Orthorhombic Lu5Fe2C7 from first principles

The starting structure is that of Lu5Re2C7 (Cmmm), with Re replaced by Fe.

VASP relaxed the atoms and the lattice in PBE, with PBE PAW potentials (C, Fe_pv, Lu_3), a 520 eV cutoff, Gaussian smearing of 0.1 eV and 4×4×4 k-points along the computed cell's own vectors. The spins are collinear and spin–orbit coupling is left out, so no moment has an orbital part. An atom's moment is the part within a sphere round it, so the atoms' moments needn't add up to the cell's. In a test, such moments on V to Ni lay typically 0.2 to 0.4 μB from measured ordered moments. In a test, a search of spin orders like the one below ended with antiparallel spins for three in four known antiferromagnets, and with parallel ones for seven in eight ferromagnets.

Computing times, on virtual CPUs of a shared Intel Xeon server
Method | k-points | Work | Runs | Total CPU time
PBE (VASP) | 4×4×4 | 1 cell of 28 atoms, relaxed | 10 | 14 h
A total includes any relaxation, mostly from another method's geometry, and further runs for band edges, spin states, other properties or references, whose cells and meshes can differ.

The PBE formation energy is against the pure elements, each relaxed by the same method, and has no fitted corrections. In a test on known compounds, such values lay typically 0.05 eV per atom from measured enthalpies, and over 0.18 in one case of ten. It doesn't show whether the crystal is stable against other compounds.

Property | Method and value
Net spin moment of the 28-atom cell | PBE gives 0.00 μB
Formation energy | PBE gives −0.309 eV/atom
Volume | PBE gives 12.77 Å³ per atom

In PBE the state given has antiparallel spins that cancel, and no gap or one of under 0.1 eV. Its spins started with sizes of 3 μB on Fe. The cell was doubled to hold this order. The crystal was first relaxed from a start with parallel spins, and two other patterns of signs were then tried at that geometry. The lower lay 4 meV per atom of Fe below the first state, so it was relaxed in its turn and is the one given. The first had no atom with a moment of 0.1 μB or more, with a net moment of 0.00 μB for this cell. So small a difference leaves the true order open. The relaxation kept the symmetry of the atoms and their starting spins. Any distortions of under 0.02 Å were then averaged out.

The crystal is orthorhombic (Cmmm). Its 28-atom cell in extended XYZ format, in Å:
28
Lattice="0 0 6.8037 7.6254 0 0 3.8127 6.8944 0" pbc="T T T"
C 1.352 0 0
C 6.273 0 0
C 0 0 0
C 3.813 1.8 1.701
C 7.625 5.094 1.701
C 5.719 3.447 0
C 1.906 3.447 0
C 1.352 0 3.402
C 6.273 0 3.402
C 0 0 3.402
C 3.813 1.8 5.103
C 7.625 5.094 5.103
C 5.719 3.447 3.402
C 1.906 3.447 3.402
Fe 3.813 2.933 0
Fe 7.625 3.961 0
Fe 3.813 2.933 3.402
Fe 7.625 3.961 3.402
Lu 5.398 5.069 1.701
Lu 6.04 1.826 1.701
Lu 1.585 1.826 1.701
Lu 9.853 5.069 1.701
Lu 3.813 0 0
Lu 5.398 5.069 5.103
Lu 6.04 1.826 5.103
Lu 1.585 1.826 5.103
Lu 9.853 5.069 5.103
Lu 3.813 0 3.402

Spin moments in μB, in the same order of atoms:
PBE: 0.00 0.00 0.00 0.00 0.00 0.00 0.00 0.00 0.00 0.00 0.00 0.00 0.00 0.00 0.97 −0.97 −0.97 0.97 0.00 0.00 0.00 0.00 0.00 0.00 0.00 0.00 0.00 0.00